Crystal record: Ti2Ni3 (I4/mmm)

This crystal was modelled from Ti2Cu3 (I4/mmm) by replacing Cu by Ni.

Method
The geometry is from PBEsol (our DFT code, 420 eV cutoff) under symmetry constraints. Single-point runs followed with r2SCAN (VASP). Values from the hybrid HSE06 (our DFT code) and the machine-learned potential MACE-MPA-0 follow a separate relaxation.

Computing times, on virtual CPUs of a shared Intel Xeon server
Method | k-points | One run
PBEsol (our DFT code) | 12×12×12 | 55 s on 2 CPUs
r2SCAN (VASP) | 12×12×12 | not given
HSEsol (our DFT code) | 11×11×11 | 2.7 min on 8 CPUs
HSE06 (our DFT code) | 11×11×11 | 2.1 min on 8 CPUs
MACE-MPA-0 | n/a | under 1 s on 1 CPU
PBEsol+DMFT (w2dynamics) | 12×12×12 | not given
One run is the wall time to compute the 5-atom cell from scratch, at fixed geometry with those k-points, plus any analysis of its bands, orbitals and charges, which differs between methods. DMFT's k-points and times are for primitive cells, which can have fewer atoms, and one run covers its bands and all the iterations of its loop.

The properties listed below are for a state with no moment on Ni. HSE06 tends to make a metal's bands too wide and its moments too large, so a GGA is often nearer to measurement. The density of states is a broadened average over interpolated bands, and can be 20% or more from the value at the Fermi level itself.

Structure
Tetragonal, I4/mmm (No. 139), with a = 3.066 Å, c = 13.254 Å
Ti 4e (0, 0, 0.3902)
Ni 2a (0, 0, 0), 4e (0, 0, 0.1988)

Properties
Property | PBEsol | HSE06 | MACE-MPA-0 | r2SCAN
Formation energy (eV/atom) | −0.439 | −0.399 | −0.392 | n/a
Volume per atom (Å³) | 12.46 | 12.60 | 13.06 | n/a
Bulk modulus (GPa) | n/a | n/a | 134 | n/a
Density of states within 0.4 eV of E_F (states/eV per atom) | 0.80 | 0.45 | n/a | 0.71

It has no band gap in PBEsol, and the states at the Fermi level are mainly Ti d and Ni d. It has none in HSEsol or HSE06 either. Dynamical mean-field theory (PBEsol+DMFT in w2dynamics; U = 8.5 eV and J = 0.93 eV on Ni d; U = 3.7 eV and J = 0.57 eV on Ti d) describes the paramagnet at 600 K. Such results depend on U and J. The paramagnet is a Fermi liquid. It has a mass enhancement of 1.3 and no large unscreened d moment.

Stability
At 0 K, MACE-MPA-0 finds it unstable, with imaginary vibration in a supercell of 80 atoms (down to 74i cm⁻¹).